Relaxed structures: MnFe2Al

One point defect at a time was put into MnFe2Al: Mn vacancy; Fe vacancy (next to 4 Fe and 4 Mn). The perfect cell has 32 atoms. Its lattice was held, and the atoms relaxed.

MnFe2Al (F-43m), spin-polarized, relaxed in r2SCAN+rVV10:
{"group": "F-43m", "cell": {"a": 5.904}, "sites": [["Al", "4c", 0.25, 0.25, 0.25], ["Fe", "4a", 0, 0, 0], ["Fe", "4d", 0.25, 0.25, 0.75], ["Mn", "4b", 0, 0, 0.5]]}

A neutral Mn vacancy in MnFe2Al (F-43m), 32-atom cell, spin-polarized, relaxed in PBEsol (doubtful):
{"group": "F-43m", "cell": {"a": 11.265}, "sites": [["Al", "16e", 0.1234, 0.1234, 0.3766], ["Al", "16e", 0.1413, 0.1413, 0.8587], ["Fe", "4a", 0, 0, 0], ["Fe", "4b", 0, 0, 0.5], ["Fe", "16e", 0.1248, 0.1248, 0.1248], ["Fe", "16e", 0.1248, 0.1248, 0.6248], ["Fe", "24g", 0.0055, 0.25, 0.25], ["Mn", "4c", 0.25, 0.25, 0.25], ["Mn", "24f", 0, 0, 0.2434]]}

A neutral Mn vacancy in MnFe2Al (F-43m), 32-atom cell, spin-polarized, relaxed in r2SCAN+rVV10:
{"group": "F-43m", "cell": {"a": 11.808}, "sites": [["Al", "16e", 0.122, 0.122, 0.378], ["Al", "16e", 0.1411, 0.1411, 0.8589], ["Fe", "4a", 0, 0, 0], ["Fe", "4b", 0, 0, 0.5], ["Fe", "16e", 0.1252, 0.1252, 0.1252], ["Fe", "16e", 0.1257, 0.1257, 0.6257], ["Fe", "24g", 0.009, 0.25, 0.25], ["Mn", "4c", 0.25, 0.25, 0.25], ["Mn", "24f", 0, 0, 0.2406]]}

A neutral Fe vacancy (next to 4 Fe and 4 Mn) in MnFe2Al (F-43m), 32-atom cell, spin-polarized, relaxed in PBEsol (doubtful):
{"group": "F-43m", "cell": {"a": 11.265}, "sites": [["Al", "4a", 0, 0, 0], ["Al", "4b", 0, 0, 0.5], ["Al", "24g", 0.0023, 0.25, 0.25], ["Fe", "4c", 0.25, 0.25, 0.25], ["Fe", "16e", 0.1247, 0.1247, 0.1247], ["Fe", "16e", 0.1264, 0.1264, 0.6264], ["Fe", "24f", 0, 0, 0.254], ["Mn", "16e", 0.1251, 0.1251, 0.3749], ["Mn", "16e", 0.1267, 0.1267, 0.8733]]}

A neutral Fe vacancy (next to 4 Fe and 4 Mn) in MnFe2Al (F-43m), 32-atom cell, spin-polarized, relaxed in r2SCAN+rVV10:
{"group": "F-43m", "cell": {"a": 11.808}, "sites": [["Al", "4a", 0, 0, 0], ["Al", "4b", 0, 0, 0.5], ["Al", "24g", 0.0055, 0.25, 0.25], ["Fe", "4c", 0.25, 0.25, 0.25], ["Fe", "16e", 0.1244, 0.1244, 0.1244], ["Fe", "16e", 0.1344, 0.1344, 0.6344], ["Fe", "24f", 0, 0, 0.2506], ["Mn", "16e", 0.1236, 0.1236, 0.3764], ["Mn", "16e", 0.1314, 0.1314, 0.8686]]}
